Relaxed structures: W

A uniaxial stress strained pure W along [110]. Positive strain is tensile. The atoms and the rest of the lattice relaxed, so that the only stress is the imposed one.

W (Pm-3n), relaxed in HSEsol+SOC (our DFT code):
{"group": "Pm-3n", "cell": {"a": 5.023}, "sites": [["W", "2a", 0, 0, 0], ["W", "6c", 0, 0.5, 0.25]]}

W (Pm-3n), -0.5% uniaxial strain along [110], relaxed in r2SCAN+SOC (our DFT code):
{"group": "Cccm", "cell": {"a": 7.114, "b": 7.169, "c": 5.058}, "sites": [["W", "4b", 0, 0.5, 0.25], ["W", "4e", 0.25, 0.25, 0], ["W", "8l", 0.1249, 0.1251, 0.5]]}

W (Pm-3n), -0.5% uniaxial strain along [110], relaxed in HSEsol+SOC (our DFT code):
{"group": "Cccm", "cell": {"a": 7.068, "b": 7.122, "c": 5.026}, "sites": [["W", "4b", 0, 0.5, 0.25], ["W", "4e", 0.25, 0.25, 0], ["W", "8l", 0.1249, 0.1251, 0.5]]}

W (Pm-3n), -0.5% uniaxial strain along [110], relaxed in HSE06 (our DFT code):
{"group": "Cccm", "cell": {"a": 7.098, "b": 7.153, "c": 5.047}, "sites": [["W", "4b", 0, 0.5, 0.25], ["W", "4e", 0.25, 0.25, 0], ["W", "8l", 0.1249, 0.1252, 0.5]]}

W (Pm-3n), +0.5% uniaxial strain along [110], relaxed in r2SCAN (our DFT code):
{"group": "Cccm", "cell": {"a": 7.127, "b": 7.182, "c": 5.05}, "sites": [["W", "4b", 0, 0.5, 0.25], ["W", "4e", 0.25, 0.25, 0], ["W", "8l", 0.1249, 0.1251, 0.5]]}

W (Pm-3n), +0.5% uniaxial strain along [110], relaxed in PBEsol (our DFT code):
{"group": "Cccm", "cell": {"a": 7.097, "b": 7.152, "c": 5.029}, "sites": [["W", "4b", 0, 0.5, 0.25], ["W", "4e", 0.25, 0.25, 0], ["W", "8l", 0.125, 0.125, 0.5]]}

W (Pm-3n), +0.5% uniaxial strain along [110], relaxed in r2SCAN+SOC (our DFT code):
{"group": "Cccm", "cell": {"a": 7.131, "b": 7.185, "c": 5.053}, "sites": [["W", "4b", 0, 0.5, 0.25], ["W", "4e", 0.25, 0.25, 0], ["W", "8l", 0.1249, 0.1251, 0.5]]}

W (Pm-3n), +0.5% uniaxial strain along [110], relaxed in HSEsol+SOC (our DFT code):
{"group": "Cccm", "cell": {"a": 7.085, "b": 7.139, "c": 5.02}, "sites": [["W", "4b", 0, 0.5, 0.25], ["W", "4e", 0.25, 0.25, 0], ["W", "8l", 0.1249, 0.1251, 0.5]]}

W (Pm-3n), +0.5% uniaxial strain along [110], relaxed in HSE06 (our DFT code):
{"group": "Cccm", "cell": {"a": 7.114, "b": 7.169, "c": 5.041}, "sites": [["W", "4b", 0, 0.5, 0.25], ["W", "4e", 0.25, 0.25, 0], ["W", "8l", 0.1248, 0.1252, 0.5]]}

W (Pm-3n), +1% uniaxial strain along [110], relaxed in r2SCAN (our DFT code):
{"group": "Cccm", "cell": {"a": 7.108, "b": 7.218, "c": 5.048}, "sites": [["W", "4b", 0, 0.5, 0.25], ["W", "4e", 0.25, 0.25, 0], ["W", "8l", 0.1248, 0.1252, 0.5]]}

W (Pm-3n), +1% uniaxial strain along [110], relaxed in PBEsol (our DFT code):
{"group": "Cccm", "cell": {"a": 7.078, "b": 7.188, "c": 5.026}, "sites": [["W", "4b", 0, 0.5, 0.25], ["W", "4e", 0.25, 0.25, 0], ["W", "8l", 0.1249, 0.125, 0.5]]}

W (Pm-3n), +1% uniaxial strain along [110], relaxed in BEEF-vdW (VASP):
{"group": "Cccm", "cell": {"a": 7.153, "b": 7.263, "c": 5.079}, "sites": [["W", "4b", 0, 0.5, 0.25], ["W", "4e", 0.25, 0.25, 0], ["W", "8l", 0.1249, 0.125, 0.5]]}

W (Pm-3n), +1% uniaxial strain along [110], relaxed in r2SCAN+SOC (our DFT code):
{"group": "Cccm", "cell": {"a": 7.112, "b": 7.221, "c": 5.05}, "sites": [["W", "4b", 0, 0.5, 0.25], ["W", "4e", 0.25, 0.25, 0], ["W", "8l", 0.1248, 0.1251, 0.5]]}

W (Pm-3n), +1% uniaxial strain along [110], relaxed in HSEsol+SOC (our DFT code):
{"group": "Cccm", "cell": {"a": 7.067, "b": 7.174, "c": 5.017}, "sites": [["W", "4b", 0, 0.5, 0.25], ["W", "4e", 0.25, 0.25, 0], ["W", "8l", 0.1248, 0.1252, 0.5]]}

W (Pm-3n), +1% uniaxial strain along [110], relaxed in HSE06 (our DFT code):
{"group": "Cccm", "cell": {"a": 7.095, "b": 7.205, "c": 5.038}, "sites": [["W", "4b", 0, 0.5, 0.25], ["W", "4e", 0.25, 0.25, 0], ["W", "8l", 0.1247, 0.1253, 0.5]]}

W (Pm-3n), +1% uniaxial strain along [110], other dimensions held, relaxed in r2SCAN (our DFT code):
{"group": "Cccm", "cell": {"a": 7.146, "b": 7.218, "c": 5.053}, "sites": [["W", "4b", 0, 0.5, 0.25], ["W", "4e", 0.25, 0.25, 0], ["W", "8l", 0.1249, 0.1251, 0.5]]}

W (Pm-3n), +1% uniaxial strain along [110], other dimensions held, relaxed in PBEsol (our DFT code):
{"group": "Cccm", "cell": {"a": 7.116, "b": 7.188, "c": 5.032}, "sites": [["W", "4b", 0, 0.5, 0.25], ["W", "4e", 0.25, 0.25, 0], ["W", "8l", 0.1249, 0.125, 0.5]]}

W (Pm-3n), +1% uniaxial strain along [110], other dimensions held, relaxed in r2SCAN+SOC (our DFT code):
{"group": "Cccm", "cell": {"a": 7.15, "b": 7.221, "c": 5.055}, "sites": [["W", "4b", 0, 0.5, 0.25], ["W", "4e", 0.25, 0.25, 0], ["W", "8l", 0.1249, 0.1251, 0.5]]}

W (Pm-3n), +1% uniaxial strain along [110], other dimensions held, relaxed in HSEsol+SOC (our DFT code):
{"group": "Cccm", "cell": {"a": 7.103, "b": 7.174, "c": 5.023}, "sites": [["W", "4b", 0, 0.5, 0.25], ["W", "4e", 0.25, 0.25, 0], ["W", "8l", 0.1248, 0.1252, 0.5]]}

W (Pm-3n), +1% uniaxial strain along [110], other dimensions held, relaxed in HSE06 (our DFT code):
{"group": "Cccm", "cell": {"a": 7.133, "b": 7.205, "c": 5.044}, "sites": [["W", "4b", 0, 0.5, 0.25], ["W", "4e", 0.25, 0.25, 0], ["W", "8l", 0.1248, 0.1252, 0.5]]}
